Relaxed structures: La2YScO6

In La2YScO6, every Y atom was replaced by Al, Fe or Lu. Each began in the structure of La2YScO6, and the atoms and the lattice relaxed within its symmetry.

La2YScO6 (P-6m2), relaxed in SOGGA (VASP):
{"group": "P-6m2", "cell": {"a": 6.016, "c": 6.115}, "sites": [["La", "1c", "1/3", "2/3", 0], ["La", "1d", "1/3", "2/3", 0.5], ["O", "6n", 0.5111, 0.0221, 0.2566], ["Sc", "1f", "2/3", "1/3", 0.5], ["Y", "1e", "2/3", "1/3", 0]]}

La2YScO6 (P-6m2), relaxed in MS2 (VASP):
{"group": "P-6m2", "cell": {"a": 6.052, "c": 6.157}, "sites": [["La", "1c", "1/3", "2/3", 0], ["La", "1d", "1/3", "2/3", 0.5], ["O", "6n", 0.5108, 0.0215, 0.2563], ["Sc", "1f", "2/3", "1/3", 0.5], ["Y", "1e", "2/3", "1/3", 0]]}

La2ScAlO6 (P-6m2), unstable to distortion according to a learned potential, relaxed in HSE06 (VASP):
{"group": "P-6m2", "cell": {"a": 5.873, "c": 5.857}, "sites": [["Al", "1e", "2/3", "1/3", 0], ["La", "1c", "1/3", "2/3", 0], ["La", "1d", "1/3", "2/3", 0.5], ["O", "6n", 0.519, 0.038, 0.2412], ["Sc", "1f", "2/3", "1/3", 0.5]]}

La2ScAlO6 (P-6m2), unstable to distortion according to a learned potential, relaxed in PBEsol (VASP):
{"group": "P-6m2", "cell": {"a": 5.858, "c": 5.843}, "sites": [["Al", "1e", "2/3", "1/3", 0], ["La", "1c", "1/3", "2/3", 0], ["La", "1d", "1/3", "2/3", 0.5], ["O", "6n", 0.5189, 0.0379, 0.2416], ["Sc", "1f", "2/3", "1/3", 0.5]]}

La2ScAlO6 (P-6m2), unstable to distortion according to a learned potential, relaxed in SOGGA (VASP):
{"group": "P-6m2", "cell": {"a": 5.848, "c": 5.831}, "sites": [["Al", "1e", "2/3", "1/3", 0], ["La", "1c", "1/3", "2/3", 0], ["La", "1d", "1/3", "2/3", 0.5], ["O", "6n", 0.5189, 0.0377, 0.2417], ["Sc", "1f", "2/3", "1/3", 0.5]]}

La2ScAlO6 (P-6m2), unstable to distortion according to a learned potential, relaxed in MS2 (VASP):
{"group": "P-6m2", "cell": {"a": 5.875, "c": 5.861}, "sites": [["Al", "1e", "2/3", "1/3", 0], ["La", "1c", "1/3", "2/3", 0], ["La", "1d", "1/3", "2/3", 0.5], ["O", "6n", 0.5189, 0.0378, 0.2406], ["Sc", "1f", "2/3", "1/3", 0.5]]}

La2ScFeO6 (P-6m2), spin-polarized, unstable to distortion according to a learned potential, relaxed in HSE06 (VASP):
{"group": "P-6m2", "cell": {"a": 5.906, "c": 5.949}, "sites": [["Fe", "1e", "2/3", "1/3", 0], ["La", "1c", "1/3", "2/3", 0], ["La", "1d", "1/3", "2/3", 0.5], ["O", "6n", 0.5161, 0.0323, 0.2477], ["Sc", "1f", "2/3", "1/3", 0.5]]}

La2ScFeO6 (P-6m2), spin-polarized, unstable to distortion according to a learned potential, relaxed in PBEsol (VASP):
{"group": "P-6m2", "cell": {"a": 5.88, "c": 5.936}, "sites": [["Fe", "1e", "2/3", "1/3", 0], ["La", "1c", "1/3", "2/3", 0], ["La", "1d", "1/3", "2/3", 0.5], ["O", "6n", 0.5159, 0.0319, 0.2487], ["Sc", "1f", "2/3", "1/3", 0.5]]}

La2ScFeO6 (P-6m2), spin-polarized, unstable to distortion according to a learned potential, relaxed in r2SCAN (VASP):
{"group": "P-6m2", "cell": {"a": 5.92, "c": 5.968}, "sites": [["Fe", "1e", "2/3", "1/3", 0], ["La", "1c", "1/3", "2/3", 0], ["La", "1d", "1/3", "2/3", 0.5], ["O", "6n", 0.5163, 0.0326, 0.2478], ["Sc", "1f", "2/3", "1/3", 0.5]]}

La2ScFeO6 (P-6m2), spin-polarized, unstable to distortion according to a learned potential, relaxed in SOGGA (VASP):
{"group": "P-6m2", "cell": {"a": 5.869, "c": 5.921}, "sites": [["Fe", "1e", "2/3", "1/3", 0], ["La", "1c", "1/3", "2/3", 0], ["La", "1d", "1/3", "2/3", 0.5], ["O", "6n", 0.5159, 0.0318, 0.2486], ["Sc", "1f", "2/3", "1/3", 0.5]]}

La2ScFeO6 (P-6m2), spin-polarized, unstable to distortion according to a learned potential, relaxed in MS2 (VASP):
{"group": "P-6m2", "cell": {"a": 5.904, "c": 5.958}, "sites": [["Fe", "1e", "2/3", "1/3", 0], ["La", "1c", "1/3", "2/3", 0], ["La", "1d", "1/3", "2/3", 0.5], ["O", "6n", 0.5158, 0.0316, 0.2478], ["Sc", "1f", "2/3", "1/3", 0.5]]}

La2LuScO6 (P-6m2), relaxed in HSE06 (VASP):
{"group": "P-6m2", "cell": {"a": 6.034, "c": 6.118}, "sites": [["La", "1c", "1/3", "2/3", 0], ["La", "1d", "1/3", "2/3", 0.5], ["Lu", "1e", "2/3", "1/3", 0], ["O", "6n", 0.5117, 0.0234, 0.2549], ["Sc", "1f", "2/3", "1/3", 0.5]]}

La2LuScO6 (P-6m2), relaxed in PBEsol (VASP):
{"group": "P-6m2", "cell": {"a": 6.002, "c": 6.083}, "sites": [["La", "1c", "1/3", "2/3", 0], ["La", "1d", "1/3", "2/3", 0.5], ["Lu", "1e", "2/3", "1/3", 0], ["O", "6n", 0.5121, 0.0242, 0.2545], ["Sc", "1f", "2/3", "1/3", 0.5]]}

La2LuScO6 (P-6m2), relaxed in SOGGA (VASP):
{"group": "P-6m2", "cell": {"a": 5.992, "c": 6.07}, "sites": [["La", "1c", "1/3", "2/3", 0], ["La", "1d", "1/3", "2/3", 0.5], ["Lu", "1e", "2/3", "1/3", 0], ["O", "6n", 0.512, 0.0241, 0.2546], ["Sc", "1f", "2/3", "1/3", 0.5]]}

La2LuScO6 (P-6m2), relaxed in MS2 (VASP):
{"group": "P-6m2", "cell": {"a": 6.024, "c": 6.106}, "sites": [["La", "1c", "1/3", "2/3", 0], ["La", "1d", "1/3", "2/3", 0.5], ["Lu", "1e", "2/3", "1/3", 0], ["O", "6n", 0.5119, 0.0239, 0.2539], ["Sc", "1f", "2/3", "1/3", 0.5]]}
